NaLiP2Se4 (Cm)

NaLiP2Se4 was modelled from LiAsSe2 (Cc) by making a 1 + 1 superlattice of Li and Na (001) planes, then replacing As by P.

We optimised the atoms and lattice with plane-wave PBEsol in VASP, keeping the symmetry. We then ran the hybrid HSE06@PBE (GPAW) and mBJ (VASP) on the result. For comparison we relaxed it with the machine-learned potential PET-OMat-S.

Computing times, on virtual CPUs of a shared Intel Xeon server
Method | k-points | One run
PBEsol (VASP) | 7×7×3 | not given
mBJ (VASP) | 7×7×3 | not given
HSE06@PBE (GPAW) | 4×4×1 | 43 s on 2 CPUs
PET-OMat-S | n/a | under 1 s on 1 CPU
One run is the wall time to compute the 8-atom cell from scratch, at fixed geometry with those k-points, plus any analysis of its bands, orbitals and charges, which differs between methods.

A machine-learned potential finds that this structure, once disturbed, distorts and gains at least 44 meV per atom. The formation energy's elemental references include orthorhombic P.

Property | Method and value
Band gap (eV) | PBEsol gives 0.26, HSE06@PBE gives 0.44, mBJ gives 0.38
Formation energy (eV/atom) | PBEsol gives −0.457, PET-OMat-S gives −0.462
Volume per atom (Å³) | PBEsol gives 21.51, PET-OMat-S gives 23.12

The PBEsol gap is so narrow that the bands may be crossed or inverted.

At 0 K, PET-OMat-S finds it unstable against strain.

data_NaLiP2Se4
_symmetry_space_group_name_H-M 'Cm'
_symmetry_Int_Tables_number 8
_cell_length_a 5.452
_cell_length_b 5.363
_cell_length_c 11.806
_cell_angle_alpha 90
_cell_angle_beta 94.61
_cell_angle_gamma 90
loop_
_atom_site_label
_atom_site_fract_x
_atom_site_fract_y
_atom_site_fract_z
Na1 0.7565 0 0.0112
Li1 0.7497 0 0.5047
P1 0.1914 0 0.3042
P2 0.1853 0 0.7718
Se1 0.7629 0 0.264
Se2 0.7605 0 0.7305
Se3 0.2533 0 0.4919
Se4 0.2471 0 0.9588

Na has 6 Se at 2.75 to 3.32 Å; Li has 6 Se at 2.66 to 2.85 Å; P has 4 Se at 2.21 to 2.76 Å.